Orthorhombic W2Nb2Si3Ge from first principles

W2Nb2Si3Ge was derived from W2Ti2Si3Ge (Pm; itself made from TiSi by substitution) by replacing Ti by Nb.

Structure relaxed by PBEsol in the program GPAW. Relaxed separately: the machine-learned potential PET-OMAD-S, MS2 (VASP) and BLYP (VASP).

Computing times, on virtual CPUs of a shared server
Method | k-points | One run
PBEsol (GPAW) | 8×12×5 | 3 min on 4 CPUs
BLYP (VASP) | 8×12×5 | not given
MS2 (VASP) | 8×12×5 | not given
PET-OMAD-S | n/a | under 1 s on 1 CPU
One run is the wall time to compute the 8-atom cell from scratch, at fixed geometry with those k-points, plus any analysis of its bands, orbitals and charges, which differs between methods.

The density of states is a broadened average over interpolated bands, and can be 20% or more from the value at the Fermi level itself.

Formation energy (eV/atom): PBEsol gives −0.225, PET-OMAD-S gives −0.243, MS2 gives −0.085, BLYP gives 0.017
Volume per atom (Å³): PBEsol gives 15.31, PET-OMAD-S gives 15.41, MS2 gives 15.37, BLYP gives 16.76
Bulk modulus (GPa): PET-OMAD-S gives 183
Density of states at E_F (states/eV per atom): PBEsol gives 0.53, MS2 gives 0.53, BLYP gives 0.58

It has no band gap in PBEsol, and the states at the Fermi level are mainly W d and Nb d.

At 0 K, PET-OMAD-S finds no imaginary vibration in a supercell of 64 atoms.

The crystal is orthorhombic (Pmm2). Its primitive cell in extended XYZ format, in Å:
8
Lattice="0 5.3746 0 2.9679 0 0 0 0 -7.6787" pbc="T T T"
Si 0 2.103 -1.92
Si 0 1.9 -5.759
Si 1.484 4.421 -1.92
Nb 0 0.218 -3.692
Nb 0 0.218 -0.147
Ge 1.484 4.719 -5.759
W 1.484 2.868 -3.925
W 1.484 2.868 -7.593